Relaxed structures: VMoRu

In VMoRu, one V atom in 8 was replaced by Cr or Fe. All runs used one cell of 24 atoms, in which the atoms and the lattice relaxed.

VMoRu (P4/nmm), relaxed in r2SCAN+rVV10:
{"group": "P4/nmm", "origin": 2, "cell": {"a": 3.023, "c": 9.252}, "sites": [["Mo", "2c", 0.25, 0.25, 0.5829], ["Ru", "2c", 0.25, 0.25, 0.8998], ["V", "2c", 0.25, 0.25, 0.2424]]}

VMoRu (P4/nmm), relaxed in HSE06:
{"group": "P4/nmm", "origin": 2, "cell": {"a": 3.008, "c": 9.281}, "sites": [["Mo", "2c", 0.25, 0.25, 0.5825], ["Ru", "2c", 0.25, 0.25, 0.8984], ["V", "2c", 0.25, 0.25, 0.2426]]}

Cr substituting for V in VMoRu (P4/nmm), 1 in 8, relaxed in r2SCAN:
{"group": "I4mm", "cell": {"a": 6.055, "c": 18.532}, "sites": [["Cr", "2a", 0, 0, 0.1248], ["Mo", "2a", 0, 0, 0.2916], ["Mo", "2a", 0, 0, 0.7913], ["Mo", "4b", 0, 0.5, 0.291], ["Mo", "8c", 0.2496, 0.2496, 0.2081], ["Ru", "2a", 0, 0, 0.4507], ["Ru", "2a", 0, 0, 0.9493], ["Ru", "4b", 0, 0.5, 0.4493], ["Ru", "8c", 0.245, 0.245, 0.0509], ["V", "2a", 0, 0, 0.6194], ["V", "4b", 0, 0.5, 0.1206], ["V", "8c", 0.2496, 0.2496, 0.3788]]}

Cr substituting for V in VMoRu (P4/nmm), 1 in 8, relaxed in PBEsol:
{"group": "I4mm", "cell": {"a": 6.022, "c": 18.391}, "sites": [["Cr", "2a", 0, 0, 0.1304], ["Mo", "2a", 0, 0, 0.2928], ["Mo", "2a", 0, 0, 0.7909], ["Mo", "4b", 0, 0.5, 0.2913], ["Mo", "8c", 0.2498, 0.2498, 0.7079], ["Ru", "2a", 0, 0, 0.4531], ["Ru", "2a", 0, 0, 0.948], ["Ru", "4b", 0, 0.5, 0.45], ["Ru", "8c", 0.2361, 0.2361, 0.0499], ["V", "2a", 0, 0, 0.6158], ["V", "4b", 0, 0.5, 0.1207], ["V", "8c", 0.2485, 0.2485, 0.3784]]}

Cr substituting for V in VMoRu (P4/nmm), 1 in 8, relaxed in r2SCAN+rVV10:
{"group": "I4mm", "cell": {"a": 6.041, "c": 18.474}, "sites": [["Cr", "2a", 0, 0, 0.1251], ["Mo", "2a", 0, 0, 0.2918], ["Mo", "2a", 0, 0, 0.7914], ["Mo", "4b", 0, 0.5, 0.2911], ["Mo", "8c", 0.2497, 0.2497, 0.208], ["Ru", "2a", 0, 0, 0.451], ["Ru", "2a", 0, 0, 0.9494], ["Ru", "4b", 0, 0.5, 0.4496], ["Ru", "8c", 0.2444, 0.2444, 0.0507], ["V", "2a", 0, 0, 0.6191], ["V", "4b", 0, 0.5, 0.1206], ["V", "8c", 0.2495, 0.2495, 0.3788]]}

Cr substituting for V in VMoRu (P4/nmm), 1 in 8, relaxed in HSE06:
{"group": "I4mm", "cell": {"a": 6.01, "c": 18.535}, "sites": [["Cr", "2a", 0, 0, 0.1243], ["Mo", "2a", 0, 0, 0.2916], ["Mo", "2a", 0, 0, 0.7916], ["Mo", "4b", 0, 0.5, 0.2908], ["Mo", "8c", 0.2494, 0.2494, 0.2081], ["Ru", "2a", 0, 0, 0.4499], ["Ru", "2a", 0, 0, 0.9491], ["Ru", "4b", 0, 0.5, 0.4487], ["Ru", "8c", 0.246, 0.246, 0.0516], ["V", "2a", 0, 0, 0.6201], ["V", "4b", 0, 0.5, 0.1205], ["V", "8c", 0.2497, 0.2497, 0.3786]]}

Fe substituting for V in VMoRu (P4/nmm), 1 in 8, spin-polarized, relaxed in r2SCAN:
{"group": "I4mm", "cell": {"a": 6.067, "c": 18.474}, "sites": [["Fe", "2a", 0, 0, 0.1186], ["Mo", "2a", 0, 0, 0.2913], ["Mo", "2a", 0, 0, 0.7932], ["Mo", "4b", 0, 0.5, 0.2911], ["Mo", "8c", 0.2499, 0.2499, 0.7084], ["Ru", "2a", 0, 0, 0.4492], ["Ru", "2a", 0, 0, 0.9532], ["Ru", "4b", 0, 0.5, 0.4502], ["Ru", "8c", 0.2384, 0.2384, 0.5495], ["V", "2a", 0, 0, 0.6254], ["V", "4b", 0, 0.5, 0.1201], ["V", "8c", 0.2481, 0.2481, 0.8787]]}

Fe substituting for V in VMoRu (P4/nmm), 1 in 8, spin-polarized, relaxed in PBEsol:
{"group": "I4mm", "cell": {"a": 6.03, "c": 18.316}, "sites": [["Fe", "2a", 0, 0, 0.13], ["Mo", "2a", 0, 0, 0.2922], ["Mo", "2a", 0, 0, 0.7921], ["Mo", "4b", 0, 0.5, 0.2908], ["Mo", "8c", 0.2485, 0.2485, 0.7079], ["Ru", "2a", 0, 0, 0.4535], ["Ru", "2a", 0, 0, 0.9494], ["Ru", "4b", 0, 0.5, 0.4501], ["Ru", "8c", 0.2396, 0.2396, 0.0499], ["V", "2a", 0, 0, 0.6159], ["V", "4b", 0, 0.5, 0.1202], ["V", "8c", 0.2492, 0.2492, 0.3783]]}

Fe substituting for V in VMoRu (P4/nmm), 1 in 8, spin-polarized, relaxed in r2SCAN+rVV10:
{"group": "I4mm", "cell": {"a": 6.052, "c": 18.417}, "sites": [["Fe", "2a", 0, 0, 0.1187], ["Mo", "2a", 0, 0, 0.2914], ["Mo", "2a", 0, 0, 0.7933], ["Mo", "4b", 0, 0.5, 0.2912], ["Mo", "8c", 0.2499, 0.2499, 0.7083], ["Ru", "2a", 0, 0, 0.4494], ["Ru", "2a", 0, 0, 0.9535], ["Ru", "4b", 0, 0.5, 0.4503], ["Ru", "8c", 0.2387, 0.2387, 0.5494], ["V", "2a", 0, 0, 0.6253], ["V", "4b", 0, 0.5, 0.1202], ["V", "8c", 0.2482, 0.2482, 0.8787]]}

Fe substituting for V in VMoRu (P4/nmm), 1 in 8, spin-polarized, relaxed in HSE06:
{"group": "I4mm", "cell": {"a": 6.033, "c": 18.458}, "sites": [["Fe", "2a", 0, 0, 0.1162], ["Mo", "2a", 0, 0, 0.2911], ["Mo", "2a", 0, 0, 0.7934], ["Mo", "4b", 0, 0.5, 0.2914], ["Mo", "8c", 0.2495, 0.2495, 0.7089], ["Ru", "2a", 0, 0, 0.4481], ["Ru", "2a", 0, 0, 0.9528], ["Ru", "4b", 0, 0.5, 0.4502], ["Ru", "8c", 0.2318, 0.2318, 0.5491], ["V", "2a", 0, 0, 0.6276], ["V", "4b", 0, 0.5, 0.1205], ["V", "8c", 0.2477, 0.2477, 0.8787]]}
